Orthorhombic Mn5Ru from first principles

Mn5Ru was modelled from Mn5Co (Amm2) by replacing Co by Ru.

How was it computed?
We optimised the atoms and lattice with plane-wave r2SCAN in VASP, keeping the symmetry. We then ran RPA@r2SCAN (VASP) on the result. For comparison we relaxed it with PBEsol (VASP).

Computing times, on virtual CPUs of a shared Intel Xeon server
Method | k-points | One run
r2SCAN (VASP) | 14×9×14 | not given
r2SCAN (GPAW) | 14×9×14 | 14 min on 8 CPUs
PBEsol (VASP) | 14×9×14 | not given
v2-sregTM (VASP) | 14×9×14 | not given
RPA@r2SCAN (VASP) | n/a | not given
One run is the wall time to compute the 6-atom cell from scratch, at fixed geometry with those k-points, plus any analysis of its bands, orbitals and charges, which differs between methods. The RPA's time for a cell covers about twenty starts of its program, on the primitive cell and several k-meshes, which count as one run.

The properties listed below are for a state with no moment on Mn. The formation energy's elemental references include antiferromagnetic fcc Mn. The RPA's numerical error is about 5 meV per atom in a crystal with a clear gap and 15 in one without, or at times three times that, so it doesn't resolve smaller differences. Its formation energies count from magnetic elements whose own energies can be 0.1 to 0.2 eV per atom off. The density of states is a broadened average over interpolated bands, and can be 20% or more from the value at the Fermi level itself. A review of the runs doubts the formation energy from r2SCAN (VASP), as a missing or small moment may come from starting with too little spin, or none.

Where are the atoms?
data_Mn5Ru
_symmetry_space_group_name_H-M 'Amm2'
_symmetry_Int_Tables_number 38
_cell_length_a 4.014
_cell_length_b 2.536
_cell_length_c 12.977
_cell_angle_alpha 90
_cell_angle_beta 90
_cell_angle_gamma 90
loop_
_atom_site_label
_atom_site_fract_x
_atom_site_fract_y
_atom_site_fract_z
Mn1 0 0 0.0028
Mn2 0 0 0.664
Mn3 0 0 0.3408
Mn4 0.5 0 0.893
Mn5 0.5 0 0.5502
Ru1 0.5 0 0.2222

What is known of its stability?
At 0 K, the machine-learned potential SevenNet-0 finds it unstable, with imaginary vibration in a supercell of 48 atoms (down to 28i cm⁻¹). In r2SCAN it is unstable against its elements.

What does the calculation predict?
Method | Formation energy (eV/atom) | Volume per atom (Å³) | Density of states at E_F (states/eV per atom)
r2SCAN | 0.453 | 11.01 | 1.21
PBEsol | −0.012 | 10.88 | 1.23
RPA@r2SCAN | 0.028 | n/a | n/a

It has no band gap in r2SCAN, and the states at the Fermi level are mainly Mn d.